Relaxed structures: ScVCu2

In ScVCu2, every Cu atom was replaced by Ni or Zn. Each began in the structure of ScVCu2, and the atoms and the lattice relaxed within its symmetry.

ScVCu2 (P4/mmm), spin-polarized, unstable to distortion according to a learned potential, relaxed in PBEsol (VASP):
{"group": "P4/mmm", "cell": {"a": 3.095, "c": 6.085}, "sites": [["Cu", "2g", 0, 0, 0.2847], ["Sc", "1c", 0.5, 0.5, 0], ["V", "1d", 0.5, 0.5, 0.5]]}

ScVZn2 (P4/mmm), held on the lattice of ScVCu2, relaxed in PBEsol (VASP):
{"group": "P4/mmm", "cell": {"a": 3.095, "c": 6.085}, "sites": [["Sc", "1c", 0.5, 0.5, 0], ["V", "1d", 0.5, 0.5, 0.5], ["Zn", "2g", 0, 0, 0.2742]]}
